Relaxed structures: La3ZnN

In La3ZnN, every Zn atom was replaced by Mg or Cu. Each began in the structure of La3ZnN, and the atoms and the lattice relaxed within its symmetry.

La3ZnN (P4/mmm), relaxed in LDA (CP2K):
{"group": "P4/mmm", "cell": {"a": 3.777, "c": 8.174}, "sites": [["La", "1a", 0, 0, 0], ["La", "2h", 0.5, 0.5, 0.2908], ["N", "1c", 0.5, 0.5, 0], ["Zn", "1b", 0, 0, 0.5]]}

La3MgN (P4/mmm), relaxed in PBEsol (our DFT code):
{"group": "P4/mmm", "cell": {"a": 3.801, "c": 8.963}, "sites": [["La", "1a", 0, 0, 0], ["La", "2h", 0.5, 0.5, 0.2613], ["Mg", "1b", 0, 0, 0.5], ["N", "1c", 0.5, 0.5, 0]]}

La3MgN (P4/mmm), relaxed in WC (Quantum ESPRESSO):
{"group": "P4/mmm", "cell": {"a": 3.808, "c": 9.0}, "sites": [["La", "1a", 0, 0, 0], ["La", "2h", 0.5, 0.5, 0.2621], ["Mg", "1b", 0, 0, 0.5], ["N", "1c", 0.5, 0.5, 0]]}

La3MgN (P4/mmm), relaxed in LDA (CP2K):
{"group": "P4/mmm", "cell": {"a": 3.802, "c": 8.99}, "sites": [["La", "1a", 0, 0, 0], ["La", "2h", 0.5, 0.5, 0.262], ["Mg", "1b", 0, 0, 0.5], ["N", "1c", 0.5, 0.5, 0]]}

La3CuN (P4/mmm), relaxed in PBEsol (our DFT code):
{"group": "P4/mmm", "cell": {"a": 3.741, "c": 8.06}, "sites": [["Cu", "1b", 0, 0, 0.5], ["La", "1a", 0, 0, 0], ["La", "2h", 0.5, 0.5, 0.2941], ["N", "1c", 0.5, 0.5, 0]]}

La3CuN (P4/mmm), relaxed in WC (Quantum ESPRESSO):
{"group": "P4/mmm", "cell": {"a": 3.746, "c": 8.1}, "sites": [["Cu", "1b", 0, 0, 0.5], ["La", "1a", 0, 0, 0], ["La", "2h", 0.5, 0.5, 0.2949], ["N", "1c", 0.5, 0.5, 0]]}

La3CuN (P4/mmm), relaxed in LDA (CP2K):
{"group": "P4/mmm", "cell": {"a": 3.737, "c": 8.077}, "sites": [["Cu", "1b", 0, 0, 0.5], ["La", "1a", 0, 0, 0], ["La", "2h", 0.5, 0.5, 0.2952], ["N", "1c", 0.5, 0.5, 0]]}

La3MgN (P4/mmm), held on the lattice of La3ZnN, relaxed in r2SCAN (our DFT code):
{"group": "P4/mmm", "cell": {"a": 3.846, "c": 8.284}, "sites": [["La", "1a", 0, 0, 0], ["La", "2h", 0.5, 0.5, 0.2809], ["Mg", "1b", 0, 0, 0.5], ["N", "1c", 0.5, 0.5, 0]]}

La3MgN (P4/mmm), held on the lattice of La3ZnN, relaxed in PBEsol (our DFT code):
{"group": "P4/mmm", "cell": {"a": 3.784, "c": 8.161}, "sites": [["La", "1a", 0, 0, 0], ["La", "2h", 0.5, 0.5, 0.2808], ["Mg", "1b", 0, 0, 0.5], ["N", "1c", 0.5, 0.5, 0]]}

La3MgN (P4/mmm), held on the lattice of La3ZnN, relaxed in WC (Quantum ESPRESSO):
{"group": "P4/mmm", "cell": {"a": 3.791, "c": 8.194}, "sites": [["La", "1a", 0, 0, 0], ["La", "2h", 0.5, 0.5, 0.2811], ["Mg", "1b", 0, 0, 0.5], ["N", "1c", 0.5, 0.5, 0]]}

La3MgN (P4/mmm), held on the lattice of La3ZnN, relaxed in LDA (CP2K):
{"group": "P4/mmm", "cell": {"a": 3.776, "c": 8.175}, "sites": [["La", "1a", 0, 0, 0], ["La", "2h", 0.5, 0.5, 0.2813], ["Mg", "1b", 0, 0, 0.5], ["N", "1c", 0.5, 0.5, 0]]}
